Relaxed structures: MgI2O6

One point defect at a time was put into MgI2O6: O vacancy (next to 1 I and 1 Mg); I interstitial; Li interstitial. The perfect cell has 27 atoms. Its lattice was held, and the atoms relaxed.

A neutral O vacancy (next to 1 I and 1 Mg) in MgI2O6 (P3), 27-atom cell, relaxed in PBE+D3(BJ) (VASP):
26
Lattice="-2.7935 -4.8386 4.7067 5.5871 0 4.7067 -2.7935 4.8386 4.7067" pbc="T T T"
I 0.04 0.023 2.181
O 1.132 -1.189 3.056
O -1.517 -0.356 3.083
O 0.503 1.544 3.114
I 0.034 -3.215 4.721
O 2.277 0.109 5.534
O -1.221 1.817 5.49
O 1.607 -2.883 5.595
O -1.03 -2.017 5.612
O -3.288 0.081 5.552
O 1.709 2.855 5.623
Mg -0.123 3.098 6.505
Mg -2.873 -1.561 6.743
Mg 2.848 -1.643 6.727
I -0.015 -0.032 6.905
O 1.111 -1.157 7.834
O -1.565 -0.377 7.841
O 0.431 1.549 7.76
O 3.31 -3.245 7.952
O -4.533 -1.223 7.966
I 2.762 1.567 9.33
I -0.019 -3.165 9.423
O 1.771 2.854 10.219
O 1.539 -2.903 10.349
O -3.19 0.146 10.464
I -0.137 0.003 11.841

A neutral I interstitial in MgI2O6 (P3), 27-atom cell, relaxed in PBE+D3(BJ) (VASP):
28
Lattice="-2.7935 -4.8386 4.7067 5.5871 0 4.7067 -2.7935 4.8386 4.7067" pbc="T T T"
I -0.164 0.144 2.177
O -1.732 -0.227 3.078
O 0.455 1.616 3.165
O 0.641 -1.087 3.689
I 2.547 1.595 4.732
O -1.317 2.017 5.447
O -0.933 -2.001 5.547
O -3.257 0.102 5.499
O 2.047 0.311 6.037
Mg -2.681 -1.692 6.304
Mg 2.756 -1.654 6.755
I 0.004 -0.082 7.068
O -4.19 -1.274 7.57
O 1.013 -1.431 7.821
O -1.652 -0.577 7.803
I -0.148 3.86 8.035
O 1.905 4.445 8.227
O 0.404 1.126 8.366
Mg -2.844 -1.56 9.216
I -2.679 1.686 9.302
I 2.677 1.663 9.286
O -3.448 0.167 10.003
O 1.699 2.8 10.343
O 1.889 -3.341 10.438
O -1.175 -1.859 10.386
O -1.249 1.757 10.492
I 0.261 0.015 11.559
O 0.789 1.548 12.449

A neutral Li interstitial in MgI2O6 (P3), 27-atom cell, relaxed in PBE+D3(BJ) (VASP):
{"group": "R3", "cell": {"a": 9.677, "c": 14.12}, "sites": [["I", "9b", 0.0054, 0.6689, 0.8227], ["I", "9b", 0.0123, 0.3401, 0.3267], ["Li", "3a", 0, 0, 0.0166], ["Mg", "3a", 0, 0, 0.2866], ["Mg", "3a", 0, 0, 0.4893], ["Mg", "3a", 0, 0, 0.8013], ["O", "9b", 0.0585, 0.8571, 0.8872], ["O", "9b", 0.0588, 0.8507, 0.5547], ["O", "9b", 0.0621, 0.8496, 0.2295], ["O", "9b", 0.1728, 0.4527, 0.7301], ["O", "9b", 0.187, 0.0461, 0.3851], ["O", "9b", 0.198, 0.4528, 0.3978]]}
